Relaxed structures: BaFCl

In BaFCl, every Cl atom was replaced by Br or I. Each began in the structure of BaFCl, and the atoms and the lattice relaxed within its symmetry.

BaFCl (P4/nmm), relaxed in WC (SIESTA):
{"group": "P4/nmm", "origin": 2, "cell": {"a": 4.324, "c": 7.136}, "sites": [["Ba", "2c", 0.25, 0.25, 0.7941], ["Cl", "2c", 0.25, 0.25, 0.3528], ["F", "2a", 0.25, 0.75, 0]]}

BaFBr (P4/nmm), relaxed in WC (SIESTA):
{"group": "P4/nmm", "origin": 2, "cell": {"a": 4.422, "c": 7.389}, "sites": [["Ba", "2c", 0.25, 0.25, 0.8072], ["Br", "2c", 0.25, 0.25, 0.3552], ["F", "2a", 0.25, 0.75, 0]]}

BaFI (P4/nmm), relaxed in WC (SIESTA):
{"group": "P4/nmm", "origin": 2, "cell": {"a": 4.554, "c": 7.886}, "sites": [["Ba", "2c", 0.25, 0.25, 0.8279], ["F", "2a", 0.25, 0.75, 0], ["I", "2c", 0.25, 0.25, 0.3558]]}

BaFBr (P4/nmm), held on the lattice of BaFCl, relaxed in PBEsol (VASP):
{"group": "P4/nmm", "origin": 2, "cell": {"a": 4.341, "c": 7.158}, "sites": [["Ba", "2c", 0.25, 0.25, 0.8034], ["Br", "2c", 0.25, 0.25, 0.3535], ["F", "2a", 0.25, 0.75, 0]]}

BaFBr (P4/nmm), held on the lattice of BaFCl, relaxed in WC (SIESTA):
{"group": "P4/nmm", "origin": 2, "cell": {"a": 4.324, "c": 7.135}, "sites": [["Ba", "2c", 0.25, 0.25, 0.8034], ["Br", "2c", 0.25, 0.25, 0.3551], ["F", "2a", 0.25, 0.75, 0]]}
